Relaxed structures: Zr6CrAs2

Hydrostatic pressure was applied to Zr6CrAs2. The atoms and the lattice relaxed at each pressure.

Zr6CrAs2 (P-62m), relaxed in PBEsol (VASP):
{"group": "P-62m", "cell": {"a": 7.426, "c": 3.578}, "sites": [["As", "2d", "1/3", "2/3", 0.5], ["Cr", "1a", 0, 0, 0], ["Zr", "3f", 0, 0.5853, 0], ["Zr", "3g", 0, 0.2486, 0.5]]}

Zr6CrAs2 (P-62m), relaxed in MS-PBEl (VASP):
{"group": "P-62m", "cell": {"a": 7.49, "c": 3.619}, "sites": [["As", "2d", "1/3", "2/3", 0.5], ["Cr", "1a", 0, 0, 0], ["Zr", "3f", 0, 0.5852, 0], ["Zr", "3g", 0, 0.248, 0.5]]}

Zr6CrAs2 (P-62m), at 5 GPa, relaxed in r2SCAN (VASP):
{"group": "P-62m", "cell": {"a": 7.401, "c": 3.588}, "sites": [["As", "2d", "1/3", "2/3", 0.5], ["Cr", "1a", 0, 0, 0], ["Zr", "3f", 0, 0.5857, 0], ["Zr", "3g", 0, 0.2479, 0.5]]}

Zr6CrAs2 (P-62m), at 5 GPa, relaxed in PBEsol (VASP):
{"group": "P-62m", "cell": {"a": 7.353, "c": 3.52}, "sites": [["As", "2d", "1/3", "2/3", 0.5], ["Cr", "1a", 0, 0, 0], ["Zr", "3f", 0, 0.5852, 0], ["Zr", "3g", 0, 0.2495, 0.5]]}

Zr6CrAs2 (P-62m), at 5 GPa, relaxed in MS-PBEl (VASP):
{"group": "P-62m", "cell": {"a": 7.41, "c": 3.558}, "sites": [["As", "2d", "1/3", "2/3", 0.5], ["Cr", "1a", 0, 0, 0], ["Zr", "3f", 0, 0.5851, 0], ["Zr", "3g", 0, 0.2491, 0.5]]}

Zr6CrAs2 (P-62m), at 10 GPa, relaxed in r2SCAN (VASP):
{"group": "P-62m", "cell": {"a": 7.336, "c": 3.534}, "sites": [["As", "2d", "1/3", "2/3", 0.5], ["Cr", "1a", 0, 0, 0], ["Zr", "3f", 0, 0.5855, 0], ["Zr", "3g", 0, 0.2488, 0.5]]}

Zr6CrAs2 (P-62m), at 10 GPa, relaxed in PBEsol (VASP):
{"group": "P-62m", "cell": {"a": 7.289, "c": 3.469}, "sites": [["As", "2d", "1/3", "2/3", 0.5], ["Cr", "1a", 0, 0, 0], ["Zr", "3f", 0, 0.5853, 0], ["Zr", "3g", 0, 0.2503, 0.5]]}

Zr6CrAs2 (P-62m), at 10 GPa, relaxed in MS-PBEl (VASP):
{"group": "P-62m", "cell": {"a": 7.342, "c": 3.504}, "sites": [["As", "2d", "1/3", "2/3", 0.5], ["Cr", "1a", 0, 0, 0], ["Zr", "3f", 0, 0.5851, 0], ["Zr", "3g", 0, 0.25, 0.5]]}

Zr6CrAs2 (P-62m), at 15 GPa, relaxed in r2SCAN (VASP):
{"group": "P-62m", "cell": {"a": 7.277, "c": 3.487}, "sites": [["As", "2d", "1/3", "2/3", 0.5], ["Cr", "1a", 0, 0, 0], ["Zr", "3f", 0, 0.5855, 0], ["Zr", "3g", 0, 0.2495, 0.5]]}

Zr6CrAs2 (P-62m), at 15 GPa, relaxed in PBEsol (VASP):
{"group": "P-62m", "cell": {"a": 7.233, "c": 3.425}, "sites": [["As", "2d", "1/3", "2/3", 0.5], ["Cr", "1a", 0, 0, 0], ["Zr", "3f", 0, 0.5854, 0], ["Zr", "3g", 0, 0.2509, 0.5]]}

Zr6CrAs2 (P-62m), at 15 GPa, relaxed in MS-PBEl (VASP):
{"group": "P-62m", "cell": {"a": 7.282, "c": 3.457}, "sites": [["As", "2d", "1/3", "2/3", 0.5], ["Cr", "1a", 0, 0, 0], ["Zr", "3f", 0, 0.5853, 0], ["Zr", "3g", 0, 0.2507, 0.5]]}

Zr6CrAs2 (P-62m), at 20 GPa, relaxed in r2SCAN (VASP):
{"group": "P-62m", "cell": {"a": 7.226, "c": 3.443}, "sites": [["As", "2d", "1/3", "2/3", 0.5], ["Cr", "1a", 0, 0, 0], ["Zr", "3f", 0, 0.5855, 0], ["Zr", "3g", 0, 0.2502, 0.5]]}

Zr6CrAs2 (P-62m), at 20 GPa, relaxed in PBEsol (VASP):
{"group": "P-62m", "cell": {"a": 7.183, "c": 3.385}, "sites": [["As", "2d", "1/3", "2/3", 0.5], ["Cr", "1a", 0, 0, 0], ["Zr", "3f", 0, 0.5856, 0], ["Zr", "3g", 0, 0.2515, 0.5]]}

Zr6CrAs2 (P-62m), at 20 GPa, relaxed in MS-PBEl (VASP):
{"group": "P-62m", "cell": {"a": 7.229, "c": 3.415}, "sites": [["As", "2d", "1/3", "2/3", 0.5], ["Cr", "1a", 0, 0, 0], ["Zr", "3f", 0, 0.5855, 0], ["Zr", "3g", 0, 0.2514, 0.5]]}
